Relaxed structures: TiNbRu3Al

In TiNbRu3Al, every Ru atom was replaced by Cu or Mo. Each began in the structure of TiNbRu3Al, and the atoms and the lattice relaxed within its symmetry.

TiNbRu3Al (Amm2), relaxed in BEEF-vdW (VASP):
{"group": "Amm2", "cell": {"a": 3.121, "b": 4.355, "c": 13.088}, "sites": [["Al", "2a", 0, 0, 0.668], ["Nb", "2a", 0, 0, 0.0035], ["Ru", "2b", 0.5, 0, 0.1681], ["Ru", "2b", 0.5, 0, 0.4988], ["Ru", "2b", 0.5, 0, 0.8336], ["Ti", "2a", 0, 0, 0.3281]]}

TiNbRu3Al (Amm2), relaxed in HSE06 (our DFT code):
{"group": "Amm2", "cell": {"a": 3.088, "b": 4.312, "c": 12.94}, "sites": [["Al", "2a", 0, 0, 0.6685], ["Nb", "2a", 0, 0, 0.0037], ["Ru", "2b", 0.5, 0, 0.1673], ["Ru", "2b", 0.5, 0, 0.4982], ["Ru", "2b", 0.5, 0, 0.8347], ["Ti", "2a", 0, 0, 0.3275]]}

TiNbRu3Al (Amm2), relaxed in HSE12s (our DFT code):
{"group": "Amm2", "cell": {"a": 3.079, "b": 4.304, "c": 12.914}, "sites": [["Al", "2a", 0, 0, 0.6686], ["Nb", "2a", 0, 0, 0.0038], ["Ru", "2b", 0.5, 0, 0.1673], ["Ru", "2b", 0.5, 0, 0.4982], ["Ru", "2b", 0.5, 0, 0.8347], ["Ti", "2a", 0, 0, 0.3275]]}

TiNbCu3Al (Amm2), unstable to distortion according to a learned potential, relaxed in PBEsol (our DFT code):
{"group": "Amm2", "cell": {"a": 3.19, "b": 4.097, "c": 12.721}, "sites": [["Al", "2a", 0, 0, 0.6652], ["Cu", "2b", 0.5, 0, 0.1702], ["Cu", "2b", 0.5, 0, 0.5157], ["Cu", "2b", 0.5, 0, 0.8154], ["Nb", "2a", 0, 0, 0.9944], ["Ti", "2a", 0, 0, 0.3392]]}

TiNbCu3Al (Amm2), unstable to distortion according to a learned potential, relaxed in BEEF-vdW (VASP):
{"group": "Amm2", "cell": {"a": 3.267, "b": 4.16, "c": 12.858}, "sites": [["Al", "2a", 0, 0, 0.6646], ["Cu", "2b", 0.5, 0, 0.1705], ["Cu", "2b", 0.5, 0, 0.5138], ["Cu", "2b", 0.5, 0, 0.8164], ["Nb", "2a", 0, 0, 0.9954], ["Ti", "2a", 0, 0, 0.3393]]}

TiNbCu3Al (Amm2), unstable to distortion according to a learned potential, relaxed in HSE06 (our DFT code):
{"group": "Amm2", "cell": {"a": 3.162, "b": 4.178, "c": 12.914}, "sites": [["Al", "2a", 0, 0, 0.6641], ["Cu", "2b", 0.5, 0, 0.1715], ["Cu", "2b", 0.5, 0, 0.5149], ["Cu", "2b", 0.5, 0, 0.8149], ["Nb", "2a", 0, 0, 0.994], ["Ti", "2a", 0, 0, 0.3406]]}

TiNbCu3Al (Amm2), unstable to distortion according to a learned potential, relaxed in HSE12s (our DFT code):
{"group": "Amm2", "cell": {"a": 3.161, "b": 4.189, "c": 12.922}, "sites": [["Al", "2a", 0, 0, 0.6636], ["Cu", "2b", 0.5, 0, 0.1718], ["Cu", "2b", 0.5, 0, 0.5141], ["Cu", "2b", 0.5, 0, 0.8151], ["Nb", "2a", 0, 0, 0.9944], ["Ti", "2a", 0, 0, 0.341]]}

TiNbMo3Al (Amm2), relaxed in PBEsol (our DFT code):
{"group": "Amm2", "cell": {"a": 3.277, "b": 4.332, "c": 13.121}, "sites": [["Al", "2a", 0, 0, 0.666], ["Mo", "2b", 0.5, 0, 0.1709], ["Mo", "2b", 0.5, 0, 0.4978], ["Mo", "2b", 0.5, 0, 0.832], ["Nb", "2a", 0, 0, 0.0052], ["Ti", "2a", 0, 0, 0.3281]]}

TiNbMo3Al (Amm2), relaxed in BEEF-vdW (VASP):
{"group": "Amm2", "cell": {"a": 3.322, "b": 4.382, "c": 13.265}, "sites": [["Al", "2a", 0, 0, 0.6655], ["Mo", "2b", 0.5, 0, 0.1713], ["Mo", "2b", 0.5, 0, 0.4982], ["Mo", "2b", 0.5, 0, 0.8311], ["Nb", "2a", 0, 0, 0.0054], ["Ti", "2a", 0, 0, 0.3284]]}

TiNbMo3Al (Amm2), relaxed in HSE06 (our DFT code):
{"group": "Amm2", "cell": {"a": 3.318, "b": 4.332, "c": 13.091}, "sites": [["Al", "2a", 0, 0, 0.6646], ["Mo", "2b", 0.5, 0, 0.1731], ["Mo", "2b", 0.5, 0, 0.4988], ["Mo", "2b", 0.5, 0, 0.8291], ["Nb", "2a", 0, 0, 0.0066], ["Ti", "2a", 0, 0, 0.3278]]}

TiNbMo3Al (Amm2), relaxed in HSE12s (our DFT code):
{"group": "Amm2", "cell": {"a": 3.319, "b": 4.322, "c": 13.079}, "sites": [["Al", "2a", 0, 0, 0.6649], ["Mo", "2b", 0.5, 0, 0.1726], ["Mo", "2b", 0.5, 0, 0.4992], ["Mo", "2b", 0.5, 0, 0.8292], ["Nb", "2a", 0, 0, 0.0067], ["Ti", "2a", 0, 0, 0.3275]]}

TiNbCu3Al (Amm2), held on the lattice of TiNbRu3Al, relaxed in r2SCAN (our DFT code):
{"group": "Amm2", "cell": {"a": 3.099, "b": 4.327, "c": 13.0}, "sites": [["Al", "2a", 0, 0, 0.6648], ["Cu", "2b", 0.5, 0, 0.1712], ["Cu", "2b", 0.5, 0, 0.5144], ["Cu", "2b", 0.5, 0, 0.8158], ["Nb", "2a", 0, 0, 0.9943], ["Ti", "2a", 0, 0, 0.3396]]}

TiNbCu3Al (Amm2), held on the lattice of TiNbRu3Al, relaxed in PBEsol (our DFT code):
{"group": "Amm2", "cell": {"a": 3.083, "b": 4.302, "c": 12.932}, "sites": [["Al", "2a", 0, 0, 0.665], ["Cu", "2b", 0.5, 0, 0.1707], ["Cu", "2b", 0.5, 0, 0.5141], ["Cu", "2b", 0.5, 0, 0.8162], ["Nb", "2a", 0, 0, 0.9938], ["Ti", "2a", 0, 0, 0.3402]]}

TiNbCu3Al (Amm2), held on the lattice of TiNbRu3Al, relaxed in BEEF-vdW (VASP):
{"group": "Amm2", "cell": {"a": 3.121, "b": 4.355, "c": 13.087}, "sites": [["Al", "2a", 0, 0, 0.6645], ["Cu", "2b", 0.5, 0, 0.171], ["Cu", "2b", 0.5, 0, 0.5135], ["Cu", "2b", 0.5, 0, 0.8162], ["Nb", "2a", 0, 0, 0.994], ["Ti", "2a", 0, 0, 0.3408]]}

TiNbCu3Al (Amm2), held on the lattice of TiNbRu3Al, relaxed in HSE06 (our DFT code):
{"group": "Amm2", "cell": {"a": 3.088, "b": 4.311, "c": 12.942}, "sites": [["Al", "2a", 0, 0, 0.6639], ["Cu", "2b", 0.5, 0, 0.1722], ["Cu", "2b", 0.5, 0, 0.513], ["Cu", "2b", 0.5, 0, 0.8159], ["Nb", "2a", 0, 0, 0.9945], ["Ti", "2a", 0, 0, 0.3405]]}

TiNbCu3Al (Amm2), held on the lattice of TiNbRu3Al, relaxed in HSE12s (our DFT code):
{"group": "Amm2", "cell": {"a": 3.08, "b": 4.304, "c": 12.914}, "sites": [["Al", "2a", 0, 0, 0.6635], ["Cu", "2b", 0.5, 0, 0.1725], ["Cu", "2b", 0.5, 0, 0.5127], ["Cu", "2b", 0.5, 0, 0.8157], ["Nb", "2a", 0, 0, 0.9946], ["Ti", "2a", 0, 0, 0.3411]]}
